RhCu3 (P-6m2)

The starting structure is a calculated one from the Alexandria database (agm003164083).

We optimised the atoms and lattice with plane-wave r2SCAN in our DFT code, keeping the symmetry. For comparison we relaxed it with the hybrid HSE06 (our DFT code).

Computing times, on virtual CPUs of a shared AMD EPYC server
Method | k-points | One run
r2SCAN (our DFT code) | 17×17×5 | 41 s on 1 CPU
r2SCAN+SOC (our DFT code) | 17×17×5 | 1.7 min on 2 CPUs
mBEEF (VASP) | 17×17×5 | not given
HSE06 (our DFT code) | 14×14×4 | 50 s on 4 CPUs
HISS+SOC (our DFT code) | 14×14×4 | 96 s on 16 CPUs
One run is the wall time to compute the 4-atom cell from scratch, at fixed geometry with those k-points, plus any analysis of its bands, orbitals and charges, which differs between methods.

The plasma energy is the unscreened one, from the bands' slopes on the Fermi surface, which was sampled on a fine grid of its own, and not on the k-mesh. It is not the plasmon's energy, which is shifted by transitions between bands. Among metals that have been measured, Drude fits to optical data mostly come within 10% of such values for simple and noble metals. They are up to about 40% lower for transition metals and their compounds, and lower still for strongly correlated ones. The mean over directions is a root mean square. The resistivity is only the part that phonons cause in a perfect, ordered crystal, by the Boltzmann equation with harmonic phonons and no thermal expansion. In tests, half of 74 compounds measured 1.1 to 2 times r2SCAN's value, or 1.2 to 2.1 times PBEsol's, in part from their defects. A quarter measured more, carbides often several times as much, and a few about a third less than was computed. The mean over directions is the inverse of the mean conductivity, and is near a polycrystal's value. HSE06 tends to make a metal's bands too wide and its moments too large, so a GGA is often nearer to measurement.

data_RhCu3
_symmetry_space_group_name_H-M 'P-6m2'
_symmetry_Int_Tables_number 187
_cell_length_a 2.596
_cell_length_b 2.596
_cell_length_c 8.39
_cell_angle_alpha 90
_cell_angle_beta 90
_cell_angle_gamma 120
loop_
_atom_site_label
_atom_site_fract_x
_atom_site_fract_y
_atom_site_fract_z
Cu1 0.6667 0.3333 0.5
Cu2 0 0 0.2581
Rh1 0.6667 0.3333 0

Formation energy (eV/atom): r2SCAN gives 0.051, HSE06 gives 0.032
Volume per atom (Å³): r2SCAN gives 12.24, HSE06 gives 12.54
Resistivity from phonons at 300 K (mean over directions), in μΩ cm: r2SCAN gives 8.35
Drude plasma energy (mean over directions), in eV: r2SCAN gives 7.19

It has no band gap in r2SCAN, and the states at the Fermi level are mainly Rh d. It has none in HSE06 or HISS+SOC either.

At 0 K, r2SCAN finds no imaginary vibration in a supercell of 128 atoms. In r2SCAN it is unstable against its elements.